Relaxed structures: WTe2

The amount of Ru in WTe2 was varied, by putting it in place of one W atom in cells of 24 and 12 atoms. In each cell the atoms and the lattice relaxed.

Ru substituting for W in WTe2 (P63/mmc), 12.5% Ru, relaxed in r2SCAN+rVV10:
24
Lattice="7.1253 0.0295 0 -3.5371 6.1264 0 0 0 14.1284" pbc="T T T"
Te 5.296 1.016 1.624
Te 3.629 4.138 1.702
Te 1.732 1.132 1.883
Te 0.077 3.997 1.882
Ru -0.285 1.878 3.529
W 3.73 2.116 3.529
W -1.794 5.09 3.529
W 1.928 5.236 3.529
Te 1.732 1.132 5.176
Te 0.077 3.997 5.176
Te 5.296 1.016 5.435
Te 3.629 4.138 5.357
Te 0.004 2.044 8.799
Te 3.563 2.061 8.804
Te -1.758 5.111 8.791
Te 1.798 5.118 8.804
W 1.781 1.027 10.594
W 5.349 1.046 10.594
W 0.011 4.092 10.594
W 3.589 4.114 10.594
Te 0.004 2.044 12.388
Te 3.563 2.061 12.383
Te -1.758 5.111 12.396
Te 1.798 5.118 12.383

Ru substituting for W in WTe2 (P63/mmc), 12.5% Ru, relaxed in rVV10:
24
Lattice="7.2381 0.0262 0 -3.5963 6.2289 0 0 0 14.1766" pbc="T T T"
Te 5.383 1.032 1.587
Te 3.677 4.2 1.688
Te 1.767 1.143 1.862
Te 0.074 4.074 1.862
Ru -0.292 1.908 3.541
W 3.803 2.131 3.541
W -1.829 5.173 3.541
W 1.948 5.343 3.541
Te 1.767 1.143 5.221
Te 0.074 4.074 5.221
Te 3.677 4.2 5.394
Te 5.383 1.032 5.496
Te 0.003 2.078 8.804
Te 3.617 2.092 8.81
Te -1.788 5.196 8.792
Te 1.823 5.2 8.81
W 1.807 1.04 10.63
W 5.433 1.06 10.63
W 0.006 4.159 10.63
W 3.646 4.181 10.63
Te 3.617 2.092 12.449
Te 1.823 5.2 12.449
Te 0.003 2.078 12.456
Te -1.788 5.196 12.467

Ru substituting for W in WTe2 (P63/mmc), 25% Ru, spin-polarized, relaxed in r2SCAN+rVV10:
12
Lattice="3.5693 0 0 -1.7847 3.0911 0 0 0 28.0369" pbc="T T T"
Te 1.785 1.03 1.843
Ru 0 2.061 3.505
Te 1.785 1.03 5.166
Te 0 2.061 8.659
W 1.785 1.03 10.448
Te 0 2.061 12.235
Te 1.785 1.03 15.735
W 0 2.061 17.523
Te 1.785 1.03 19.311
Te 0 2.061 22.811
W 1.785 1.03 24.599
Te 0 2.061 26.387

Ru substituting for W in WTe2 (P63/mmc), 25% Ru, spin-polarized, relaxed in rVV10:
12
Lattice="3.6294 0 0 -1.8147 3.1432 0 0 0 28.0608" pbc="T T T"
Te 1.815 1.048 1.817
Ru 0 2.095 3.508
Te 1.815 1.048 5.198
Te 0 2.095 8.627
W 1.815 1.048 10.446
Te 0 2.095 12.264
Te 1.815 1.048 15.72
W 0 2.095 17.538
Te 1.815 1.048 19.356
Te 0 2.095 22.812
W 1.815 1.048 24.63
Te 0 2.095 26.449
